Relaxed structures: BeHgZn3Te5

In BeHgZn3Te5, every Te atom was replaced by S or Se. Each began in the structure of BeHgZn3Te5, and the atoms and the lattice relaxed within its symmetry.

BeHgZn3Te5 (Imm2), relaxed in PBEsol (VASP):
{"group": "Imm2", "cell": {"a": 4.279, "b": 4.279, "c": 30.544}, "sites": [["Be", "2b", 0, 0.5, 0.5017], ["Hg", "2b", 0, 0.5, 0.3014], ["Te", "2a", 0, 0, 0.1438], ["Te", "2a", 0, 0, 0.3599], ["Te", "2a", 0, 0, 0.5439], ["Te", "2a", 0, 0, 0.743], ["Te", "2a", 0, 0, 0.9594], ["Zn", "2b", 0, 0.5, 0.0941], ["Zn", "2b", 0, 0.5, 0.6937], ["Zn", "2b", 0, 0.5, 0.9091]]}

BeHgZn3Te5 (Imm2), relaxed in SCAN+rVV10 (VASP):
{"group": "Imm2", "cell": {"a": 4.276, "b": 4.277, "c": 30.463}, "sites": [["Be", "2b", 0, 0.5, 0.5016], ["Hg", "2b", 0, 0.5, 0.3014], ["Te", "2a", 0, 0, 0.1442], ["Te", "2a", 0, 0, 0.3592], ["Te", "2a", 0, 0, 0.5443], ["Te", "2a", 0, 0, 0.7436], ["Te", "2a", 0, 0, 0.9588], ["Zn", "2b", 0, 0.5, 0.0943], ["Zn", "2b", 0, 0.5, 0.694], ["Zn", "2b", 0, 0.5, 0.9085]]}

BeHgZn3S5 (Imm2), relaxed in r2SCAN (VASP):
{"group": "Imm2", "cell": {"a": 3.771, "b": 3.772, "c": 27.568}, "sites": [["Be", "2a", 0, 0, 0.4976], ["Hg", "2a", 0, 0, 0.6982], ["S", "2b", 0, 0.5, 0.1364], ["S", "2b", 0, 0.5, 0.3583], ["S", "2b", 0, 0.5, 0.5376], ["S", "2b", 0, 0.5, 0.7601], ["S", "2b", 0, 0.5, 0.9575], ["Zn", "2a", 0, 0, 0.0876], ["Zn", "2a", 0, 0, 0.3089], ["Zn", "2a", 0, 0, 0.9077]]}

BeHgZn3S5 (Imm2), relaxed in SCAN+rVV10 (VASP):
{"group": "Imm2", "cell": {"a": 3.752, "b": 3.752, "c": 27.377}, "sites": [["Be", "2a", 0, 0, 0.4976], ["Hg", "2a", 0, 0, 0.6981], ["S", "2b", 0, 0.5, 0.1364], ["S", "2b", 0, 0.5, 0.3584], ["S", "2b", 0, 0.5, 0.5377], ["S", "2b", 0, 0.5, 0.7599], ["S", "2b", 0, 0.5, 0.9576], ["Zn", "2a", 0, 0, 0.0876], ["Zn", "2a", 0, 0, 0.3088], ["Zn", "2a", 0, 0, 0.9079]]}

BeHgZn3Se5 (Imm2), relaxed in r2SCAN (VASP):
{"group": "Imm2", "cell": {"a": 3.975, "b": 3.975, "c": 28.861}, "sites": [["Be", "2b", 0, 0.5, 0.4978], ["Hg", "2b", 0, 0.5, 0.6983], ["Se", "2a", 0, 0, 0.1375], ["Se", "2a", 0, 0, 0.3577], ["Se", "2a", 0, 0, 0.5386], ["Se", "2a", 0, 0, 0.7591], ["Se", "2a", 0, 0, 0.9571], ["Zn", "2b", 0, 0.5, 0.0886], ["Zn", "2b", 0, 0.5, 0.3081], ["Zn", "2b", 0, 0.5, 0.9072]]}

BeHgZn3Se5 (Imm2), relaxed in SCAN+rVV10 (VASP):
{"group": "Imm2", "cell": {"a": 3.945, "b": 3.949, "c": 28.696}, "sites": [["Be", "2a", 0, 0, 0.5019], ["Hg", "2a", 0, 0, 0.3017], ["Se", "2b", 0, 0.5, 0.1426], ["Se", "2b", 0, 0.5, 0.362], ["Se", "2b", 0, 0.5, 0.5429], ["Se", "2b", 0, 0.5, 0.7413], ["Se", "2b", 0, 0.5, 0.961], ["Zn", "2a", 0, 0, 0.093], ["Zn", "2a", 0, 0, 0.6925], ["Zn", "2a", 0, 0, 0.9111]]}
